Computed properties of Sn2Si3C5 (R3m)

The starting structure is that of SiC (R3m), with 2/5 of the Si replaced by Sn in one ordered arrangement.

Method
The geometry is from PBEsol (Quantum ESPRESSO, 60 Ry cutoff) under symmetry constraints. Single-point runs followed with TPSS (VASP). Values from the machine-learned potential PET-OMAD-S follow a separate relaxation.

Computing times, on virtual CPUs of a shared server
Method | k-points | One run
PBEsol (Quantum ESPRESSO) | 9×9×9 | 5.1 min on 8 CPUs
TPSS (VASP) | 9×9×9 | not given
PET-OMAD-S | n/a | under 1 s on 1 CPU
One run is the wall time to compute the 10-atom cell from scratch, at fixed geometry with those k-points, plus any analysis of its bands, orbitals and charges, which differs between methods.

The formation energy's elemental references include diamond-cubic C.

Structure
The crystal is trigonal (R3m). Its primitive cell in POSCAR format:
Sn2Si3C5
1.0
1.636 -2.8336 0
-3.272 0 0
0 1.8891 -13.4846
C Si Sn
5 3 2
Direct
0.7285 0.8642 0.5927
0.1835 0.5917 0.7752
0.8174 0.4087 0.2261
0.2723 0.1361 0.4084
0.002 0.001 0.003
0.8218 0.9109 0.7328
0.9091 0.4546 0.3637
0.3655 0.1828 0.5482
0.2922 0.6461 0.9383
0.1077 0.0538 0.1615

Stability
At 0 K, PET-OMAD-S finds no imaginary vibration in a supercell of 40 atoms. In PBEsol it is unstable against its elements.

Properties
Property | Method and value
Band gap (eV) | PBEsol gives 0.62, TPSS gives 0.62
Formation energy (eV/atom) | PBEsol gives 0.305, PET-OMAD-S gives 0.300
Volume per atom (Å³) | PBEsol gives 12.50, PET-OMAD-S gives 12.51
Bulk modulus (GPa) | PET-OMAD-S gives 173
Harmonic-mean electron mass (m_e) | TPSS gives 0.321

In PBEsol the gap is indirect; the valence edge is mainly C p; the conduction edge is mainly Si p and C s. Local-orbital PBE in the program CP2K disagrees on the band gap, giving 0.89 eV.